Orthorhombic B5N3P2 from first principles

The starting structure is that of BN (F-43m), with 2/5 of the N replaced by P in one ordered arrangement.

Method
VASP relaxed the cell in r2SCAN, with PBE PAW potentials (B, N, P), a 520 eV cutoff, Gaussian smearing of 0.1 eV. That geometry also served for the hybrid HSE06 (our DFT code). A copy was also relaxed with PBEsol (VASP).

Computing times, on virtual CPUs of a shared AMD EPYC server
Method | k-points | One run
r2SCAN (VASP) | 10×10×10 | not given
PBEsol (VASP) | 10×10×10 | not given
rSCAN (VASP) | 10×10×10 | not given
mBEEF (VASP) | 10×10×10 | not given
HSE06 (our DFT code) | 10×10×10 | 42 s on 8 CPUs
One run is the wall time to compute the 10-atom cell from scratch, at fixed geometry with those k-points, plus any analysis of its bands, orbitals and charges, which differs between methods.

The formation energy's elemental references include orthorhombic P. Optical values are for the mean permittivity over polarisations, from direct transitions, broadened by 0.1 eV or more, and lack excitons, local fields and phonons. They have a k-mesh of their own (14×14×14), which can leave them a few per cent off. For HSE06 they come from the transitions of r2SCAN, all moved by the difference between the direct gaps, which can jump by a few tenths of an eV where that gap changes its k-point or its bands. The onset of absorption is not the band gap. In tests on known crystals, it was typically 23% too low in PBEsol and 8% too low in r2SCAN, but 9% too high with the hybrid HSE06.

Structure
data_B5N3P2
_symmetry_space_group_name_H-M 'Imm2'
_symmetry_Int_Tables_number 44
_cell_length_a 2.836
_cell_length_b 14.327
_cell_length_c 3.95
_cell_angle_alpha 90
_cell_angle_beta 90
_cell_angle_gamma 90
loop_
_atom_site_label
_atom_site_fract_x
_atom_site_fract_y
_atom_site_fract_z
B1 0 0.3188 0.9516
B2 0 0.0847 0.0286
B3 0 0.5 0.0143
N1 0 0.4146 0.7592
N2 0 0 0.7649
P1 0 0.1958 0.7461

Properties
Property | Method and value
Band gap (eV) | r2SCAN gives 0.40, HSE06 gives 0.97, PBEsol gives 0.00
Formation energy (eV/atom) | r2SCAN gives −0.585, PBEsol gives −0.612
Volume per atom (Å³) | r2SCAN gives 8.02, PBEsol gives 7.93
Onset of strong absorption (10 per μm), in eV | r2SCAN gives 3.97, HSE06 gives 4.37

In r2SCAN the valence edge is mainly B p and P p. The tight-binding model GFN1-xTB disagrees on the band gap, giving 1.81 eV.

Stability
At 0 K, the machine-learned potential PET-MAD-S 1.6 finds no imaginary vibration in a supercell of 80 atoms.